Relaxed structures: Ti4CrC2N3

In Ti4CrC2N3, every Cr atom was replaced by V, Mo or W. Each began in the structure of Ti4CrC2N3, and the atoms and the lattice relaxed within its symmetry.

Ti4VC2N3 (R3m), relaxed in PBEsol (VASP):
{"group": "R3m", "cell": {"a": 2.985, "c": 36.395}, "sites": [["C", "3a", 0, 0, 0.3018], ["C", "3a", 0, 0, 0.899], ["N", "3a", 0, 0, 0.0989], ["N", "3a", 0, 0, 0.4978], ["N", "3a", 0, 0, 0.7025], ["Ti", "3a", 0, 0, 0.0014], ["Ti", "3a", 0, 0, 0.1996], ["Ti", "3a", 0, 0, 0.6002], ["Ti", "3a", 0, 0, 0.7972], ["V", "3a", 0, 0, 0.4015]]}

Ti4MoC2N3 (R3m), unstable to distortion according to a learned potential, relaxed in PBEsol (VASP):
{"group": "R3m", "cell": {"a": 3.003, "c": 37.057}, "sites": [["C", "3a", 0, 0, 0.3004], ["C", "3a", 0, 0, 0.899], ["Mo", "3a", 0, 0, 0.401], ["N", "3a", 0, 0, 0.1028], ["N", "3a", 0, 0, 0.499], ["N", "3a", 0, 0, 0.6996], ["Ti", "3a", 0, 0, 0.2002], ["Ti", "3a", 0, 0, 0.5993], ["Ti", "3a", 0, 0, 0.7998], ["Ti", "3a", 0, 0, 0.9989]]}

Ti4WC2N3 (R3m), unstable to distortion according to a learned potential, relaxed in PBEsol (VASP):
{"group": "R3m", "cell": {"a": 3.004, "c": 37.153}, "sites": [["C", "3a", 0, 0, 0.101], ["C", "3a", 0, 0, 0.6997], ["N", "3a", 0, 0, 0.3001], ["N", "3a", 0, 0, 0.5009], ["N", "3a", 0, 0, 0.8977], ["Ti", "3a", 0, 0, 0.0016], ["Ti", "3a", 0, 0, 0.1995], ["Ti", "3a", 0, 0, 0.4008], ["Ti", "3a", 0, 0, 0.7997], ["W", "3a", 0, 0, 0.5989]]}
